Relaxed structures: ZrHfGeN

A uniaxial stress strained ZrHfGeN along [0001]. Positive strain is tensile. The atoms and the rest of the lattice relaxed, so that the only stress is the imposed one.

ZrHfGeN (R3m), -3% uniaxial strain along [0001], relaxed in PBEsol (VASP):
{"group": "R3m", "cell": {"a": 3.281, "c": 19.572}, "sites": [["Ge", "3a", 0, 0, 0.7486], ["Hf", "3a", 0, 0, 0.9772], ["N", "3a", 0, 0, 0.2526], ["Zr", "3a", 0, 0, 0.5216]]}

ZrHfGeN (R3m), -1.5% uniaxial strain along [0001], relaxed in PBEsol (VASP):
{"group": "R3m", "cell": {"a": 3.261, "c": 19.874}, "sites": [["Ge", "3a", 0, 0, 0.7486], ["Hf", "3a", 0, 0, 0.977], ["N", "3a", 0, 0, 0.2526], ["Zr", "3a", 0, 0, 0.5218]]}

ZrHfGeN (R3m), +1.5% uniaxial strain along [0001], relaxed in PBEsol (VASP):
{"group": "R3m", "cell": {"a": 3.223, "c": 20.48}, "sites": [["Ge", "3a", 0, 0, 0.2515], ["Hf", "3a", 0, 0, 0.0234], ["N", "3a", 0, 0, 0.7473], ["Zr", "3a", 0, 0, 0.4778]]}

ZrHfGeN (R3m), +3% uniaxial strain along [0001], relaxed in PBEsol (VASP):
{"group": "R3m", "cell": {"a": 3.206, "c": 20.782}, "sites": [["Ge", "3a", 0, 0, 0.7484], ["Hf", "3a", 0, 0, 0.9764], ["N", "3a", 0, 0, 0.2527], ["Zr", "3a", 0, 0, 0.5225]]}

ZrHfGeN (R3m), +3% uniaxial strain along [0001], other dimensions held, relaxed in PBEsol (VASP):
{"group": "R3m", "cell": {"a": 3.242, "c": 20.782}, "sites": [["Ge", "3a", 0, 0, 0.2516], ["Hf", "3a", 0, 0, 0.024], ["N", "3a", 0, 0, 0.7471], ["Zr", "3a", 0, 0, 0.4772]]}
